Monoclinic CuSbTe2O8 from first principles

This crystal was derived from CuSbSe2O8 (Pm; itself made from HgSeO4 by substitution) by replacing Se by Te.

Method
The geometry is from PBEsol (GPAW, 800 eV cutoff) under symmetry constraints. Values from the machine-learned potential MACE-MPA-0 follow a separate relaxation.

Computing times, on virtual CPUs of a shared server
Method | k-points | One run
PBEsol (GPAW) | 5×4×5 | 3.2 min on 6 CPUs
SCAN (VASP) | 5×4×5 | not given
MACE-MPA-0 | n/a | under 1 s on 1 CPU
One run is the wall time to compute the 12-atom cell from scratch, at fixed geometry with those k-points, plus any analysis of its bands, orbitals and charges, which differs between methods.

An atom moved by 0.9 Å as the cell relaxed, so its bonds may not be those that it was built with. The cell's proportions changed by 85% as it relaxed. A machine-learned potential finds that this structure, once disturbed, distorts and gains at least 22 meV per atom.

Structure
The crystal is monoclinic (Pm). Its primitive cell in POSCAR format:
CuSbTe2O8
1.0
3.9124 0 1.2308
0 7.0574 0
0.7659 0 7.2755
O Cu Te Sb
8 1 2 1
Direct
0.6034 0.5 0.343
0.3577 0 0.6519
0.2515 0.5 0.1355
0.7056 0 0.1824
0.9441 0.2765 0.8969
0.0231 0.2028 0.4126
0.0231 0.7972 0.4126
0.9441 0.7235 0.8969
0.9724 0 0.9035
0.839 0.5 0.0436
0.307 0 0.4127
0.0293 0.5 0.4521

Cu has 4 O at 1.89 to 1.96 Å; Sb has 5 O at 2.12 to 2.19 Å.

Stability
At 0 K, MACE-MPA-0 finds it unstable, with imaginary vibration at the zone centre (down to 78i cm⁻¹).

Properties
Formation energy (eV/atom): PBEsol gives −0.808, MACE-MPA-0 gives −0.961
Volume per atom (Å³): PBEsol gives 16.19, MACE-MPA-0 gives 16.93

It has no band gap in PBEsol. RPBE in the program VASP has no result, as its relaxation didn't settle in 14 steps. Local-orbital PBE in the program CP2K has no result, as its relaxation didn't settle in 14 steps.